Relaxed structures: TiTaGe2

Films of TiTaGe2 with (010) faces were cut to different thicknesses. Each has the bulk's composition, and bare surfaces. Indices refer to the conventional cell of the ordered crystal (Amm2). On the hexagonal axes of the simpler crystal in which Ti and Ta aren't told apart, (010) is of the type {11-20}. The in-plane lattice was held at the bulk's, and all atoms relaxed.

TiTaGe2 (Amm2), relaxed in LDA (GPAW):
{"group": "Amm2", "cell": {"a": 8.325, "b": 3.018, "c": 5.009}, "sites": [["Ge", "4c", 0.2454, 0, 0.6305], ["Ta", "2b", 0.5, 0, 0.9704], ["Ti", "2a", 0, 0, 0.9716]]}

The (010) surface of TiTaGe2 (Amm2), 4.5 Å film, relaxed in LDA (GPAW):
12
Lattice="5.0689 0 0 0 8.334 0 0 0 15.9802" pbc="T T F"
Ge 4.367 2.047 6.605
Ge 4.367 6.287 6.605
Ti 2.807 0 6.721
Ta 2.792 4.167 6.75
Ti 0.076 0 7.99
Ge 1.768 2.03 7.99
Ta 0.117 4.167 7.99
Ge 1.768 6.304 7.99
Ta 2.792 4.167 9.231
Ti 2.807 0 9.259
Ge 4.367 2.047 9.375
Ge 4.367 6.287 9.375

The (010) surface of TiTaGe2 (Amm2), 6.0 Å film, relaxed in LDA (GPAW):
16
Lattice="5.0689 0 0 0 8.334 0 0 0 17.4703" pbc="T T F"
Ti 2.874 0 6.552
Ge 4.387 2.045 6.635
Ge 4.387 6.289 6.635
Ta 2.833 4.167 6.765
Ge 1.752 2.004 7.709
Ge 1.752 6.33 7.709
Ta 0.17 4.167 7.996
Ti 0.061 0 8.053
Ti 2.595 0 9.417
Ta 2.705 4.167 9.474
Ge 4.287 2.004 9.761
Ge 4.287 6.33 9.761
Ta 0.299 4.167 10.705
Ge 1.853 2.045 10.836
Ge 1.853 6.289 10.836
Ti 0.34 0 10.918

The (010) surface of TiTaGe2 (Amm2), 7.5 Å film, relaxed in LDA (GPAW):
20
Lattice="5.0689 0 0 0 8.334 0 0 0 18.9604" pbc="T T F"
Ge 4.416 2.047 6.571
Ge 4.416 6.287 6.571
Ti 2.865 0 6.688
Ta 2.902 4.167 6.732
Ge 1.796 2.043 7.822
Ge 1.796 6.291 7.822
Ti 0.112 0 8.006
Ta 0.135 4.167 8.002
Ti 2.624 0 9.48
Ge 4.256 2.049 9.48
Ta 2.6 4.167 9.48
Ge 4.256 6.285 9.48
Ti 0.112 0 10.954
Ta 0.135 4.167 10.958
Ge 1.796 2.043 11.139
Ge 1.796 6.291 11.139
Ta 2.902 4.167 12.229
Ti 2.865 0 12.272
Ge 4.416 2.047 12.389
Ge 4.416 6.287 12.389

The (010) surface of TiTaGe2 (Amm2), 8.9 Å film, relaxed in LDA (GPAW):
24
Lattice="5.0689 0 0 0 8.334 0 0 0 20.4505" pbc="T T F"
Ge 4.414 2.047 6.606
Ge 4.414 6.287 6.606
Ti 2.881 0 6.677
Ta 2.886 4.167 6.767
Ge 1.768 2.037 7.784
Ge 1.768 6.297 7.784
Ta 0.144 4.167 8.008
Ti 0.111 0 8.051
Ti 2.663 0 9.424
Ta 2.642 4.167 9.457
Ge 4.352 2.049 9.584
Ge 4.352 6.285 9.584
Ge 1.817 2.049 10.866
Ge 1.817 6.285 10.866
Ti 0.129 0 11.026
Ta 0.108 4.167 10.993
Ti 2.646 0 12.4
Ta 2.678 4.167 12.443
Ge 4.303 2.037 12.666
Ge 4.303 6.297 12.666
Ta 0.351 4.167 13.683
Ti 0.347 0 13.774
Ge 1.88 2.047 13.844
Ge 1.88 6.287 13.844
